Relaxed structures: ScGaAlInO6

A uniaxial stress strained ScGaAlInO6 along [0001]. Positive strain is tensile. Indices refer to the conventional cell of the ordered crystal (R3). The atoms and the rest of the lattice relaxed, so that the only stress is the imposed one.

ScGaAlInO6 (R3), -1.5% uniaxial strain along [0001], relaxed in LDA:
{"group": "R3", "cell": {"a": 5.133, "c": 13.393}, "sites": [["Al", "3a", 0, 0, 0.8513], ["Ga", "3a", 0, 0, 0.6411], ["In", "3a", 0, 0, 0.1375], ["O", "9b", 0.0009, 0.6513, 0.5853], ["O", "9b", 0.0653, 0.3777, 0.4202], ["Sc", "3a", 0, 0, 0.3539]]}

ScGaAlInO6 (R3), -0.75% uniaxial strain along [0001], relaxed in LDA:
{"group": "R3", "cell": {"a": 5.124, "c": 13.495}, "sites": [["Al", "3a", 0, 0, 0.149], ["Ga", "3a", 0, 0, 0.3585], ["In", "3a", 0, 0, 0.8618], ["O", "9b", 0.0162, 0.6818, 0.7482], ["O", "9b", 0.0212, 0.2894, 0.2465], ["Sc", "3a", 0, 0, 0.6465]]}

ScGaAlInO6 (R3), +0.75% uniaxial strain along [0001], relaxed in LDA:
{"group": "R3", "cell": {"a": 5.105, "c": 13.699}, "sites": [["Al", "3a", 0, 0, 0.1495], ["Ga", "3a", 0, 0, 0.3579], ["In", "3a", 0, 0, 0.8603], ["O", "9b", 0.016, 0.6814, 0.7484], ["O", "9b", 0.0216, 0.2902, 0.2466], ["Sc", "3a", 0, 0, 0.6472]]}

ScGaAlInO6 (R3), +1.5% uniaxial strain along [0001], relaxed in LDA:
{"group": "R3", "cell": {"a": 5.096, "c": 13.801}, "sites": [["Al", "3a", 0, 0, 0.1497], ["Ga", "3a", 0, 0, 0.3577], ["In", "3a", 0, 0, 0.8596], ["O", "9b", 0.0159, 0.6812, 0.7485], ["O", "9b", 0.0218, 0.2906, 0.2466], ["Sc", "3a", 0, 0, 0.6476]]}

ScGaAlInO6 (R3), +1.5% uniaxial strain along [0001], other dimensions held, relaxed in LDA:
{"group": "R3", "cell": {"a": 5.114, "c": 13.801}, "sites": [["Al", "3a", 0, 0, 0.1497], ["Ga", "3a", 0, 0, 0.3578], ["In", "3a", 0, 0, 0.8597], ["O", "9b", 0.0158, 0.6814, 0.7485], ["O", "9b", 0.0214, 0.2903, 0.2466], ["Sc", "3a", 0, 0, 0.6473]]}
